Relaxed structures: HfB2

In HfB2, a fraction x of the Hf atoms was replaced by Zr. Every composition used one cell of 9 atoms with 3 of these sites, and the atoms and the lattice relaxed.

Hf2ZrB6 (R-3m), relaxed in PBE (ABINIT):
{"group": "R-3m", "cell": {"a": 5.461, "c": 10.535}, "sites": [["B", "18g", 0, 0.3327, 0.5], ["Hf", "6c", 0, 0, 0.333], ["Zr", "3a", 0, 0, 0]]}

HfZr2B6 (R-3m), relaxed in PBE (ABINIT):
{"group": "R-3m", "cell": {"a": 5.477, "c": 10.587}, "sites": [["B", "18f", 0, 0.334, 0], ["Hf", "3b", 0, 0, 0.5], ["Zr", "6c", 0, 0, 0.1663]]}
